Trigonal Zr3S4SeTe from first principles

This crystal was derived from Hf3S4SeTe (P3m1; itself made from HfS2 by substitution) by replacing Hf by Zr.

VASP relaxed the cell in r2SCAN+D3(BJ), with PBE PAW potentials (S, Se, Zr_sv, Te), a 450 eV cutoff, Gaussian smearing of 0.1 eV. A copy was also relaxed with rev-vdW-DF2 (VASP).

Computing times, on virtual CPUs of a shared Intel Xeon server
Method | k-points | One run
r2SCAN+D3(BJ) (VASP) | 10×10×2 | not given
r2SCAN+D3(BJ) (GPAW) | 10×10×2 | 10 min on 8 CPUs
rev-vdW-DF2 (VASP) | 10×10×2 | not given
r2SCAN-L (VASP) | 10×10×2 | not given
HSE06+D3(BJ) (VASP) | 6×6×1 | not given
HSE12 (VASP) | 6×6×1 | not given
One run is the wall time to compute the 9-atom cell from scratch, at fixed geometry with those k-points, plus any analysis of its bands, orbitals and charges, which differs between methods.

The formation energy's elemental references include the S8 molecule. The density of states is a broadened average over interpolated bands, and can be 20% or more from the value at the Fermi level itself.

The crystal is trigonal (P3m1). Its primitive cell in POSCAR format:
Zr3S4SeTe
1.0
-1.8634 3.2274 0
-1.8634 -3.2274 0
0 0 18.2463
S Se Te Zr
4 1 1 3
Direct
0 0 0.2506
0.6667 0.3333 0.0881
0.6667 0.3333 0.4059
0 0 0.9327
0 0 0.5696
0.6667 0.3333 0.7602
0.3333 0.6667 0.0107
0.3333 0.6667 0.3281
0.3333 0.6667 0.6543

Property | Method and value
Formation energy (eV/atom) | r2SCAN+D3(BJ) gives −1.668, rev-vdW-DF2 gives −1.508
Volume per atom (Å³) | r2SCAN+D3(BJ) gives 24.38, rev-vdW-DF2 gives 23.94
Density of states at E_F (states/eV per atom) | r2SCAN+D3(BJ) gives 0.19, rev-vdW-DF2 gives 0.23

It has no band gap in r2SCAN+D3(BJ), and the states at the Fermi level are mainly Zr d.